Computed properties of AgInSb (P4/nmm)

This crystal was derived from AuInSb (P4/nmm; itself made from AuIn2 by substitution) by replacing Au by Ag.

Method
Our DFT code relaxed the cell in r2SCAN, with our DFT code's soft PAW datasets, plane waves to 500 eV, Gaussian smearing of 0.1 eV. A copy was also relaxed with PBEsol (our DFT code).

Computing times, on virtual CPUs of a shared AMD EPYC server
Method | k-points | One run
r2SCAN (our DFT code) | 7×7×5 | 38 s on 1 CPU
PBEsol (our DFT code) | 7×7×5 | 25 s on 1 CPU
rSCAN (VASP) | 7×7×5 | not given
OFR2 (VASP) | 7×7×5 | not given
HSE06 (our DFT code) | 6×6×4 | 53 s on 4 CPUs
One run is the wall time to compute the 6-atom cell from scratch, at fixed geometry with those k-points, plus any analysis of its bands, orbitals and charges, which differs between methods.

The plasma energy is the unscreened one, from the bands' slopes on the Fermi surface, which was sampled on a fine grid of its own, and not on the k-mesh. It is not the plasmon's energy, which is shifted by transitions between bands. Among metals that have been measured, Drude fits to optical data mostly come within 10% of such values for simple and noble metals. They are up to about 40% lower for transition metals and their compounds, and lower still for strongly correlated ones. The mean over directions is a root mean square. The product ρλ of resistivity and mean free path follows from the Fermi surface alone, which was sampled on a fine grid of its own, and not on the k-mesh. It assumes one mean free path λ for all electrons, and gives neither ρ nor λ by itself. The smaller it is, the less resistivity a thin film's or wire's surfaces add. As a guide to real films it is rough: among metals that have been measured, fits to resistivity against thickness match it for some, and are larger for most, at times tenfold. The mean over directions is a harmonic one.

Structure
The crystal is tetragonal, P4/nmm (No. 129, origin choice 1), with a = 4.779 Å, c = 6.668 Å. Its sites are In 2a (0, 0, 0); Sb 2b (0, 0, 1/2); Ag 2c (0, 1/2, 0.242).

Properties
Property | r2SCAN | PBEsol
Formation energy (eV/atom) | 0.065 | 0.042
Volume per atom (Å³) | 25.38 | 24.65
Drude plasma energy (mean over directions), in eV | 6.88 | 6.85
Resistivity times mean free path, ρλ (mean over directions), in 10⁻¹⁶ Ω m² | 12.4 | 12.2

It has no band gap in r2SCAN. It has none in HSE06 either.

Stability
At 0 K, PBEsol finds an imaginary vibration in a supercell of 108 atoms, which may only come from too few k-points, though PBEsol in the program VASP finds no imaginary vibration at the zone centre. In r2SCAN it is unstable against its elements.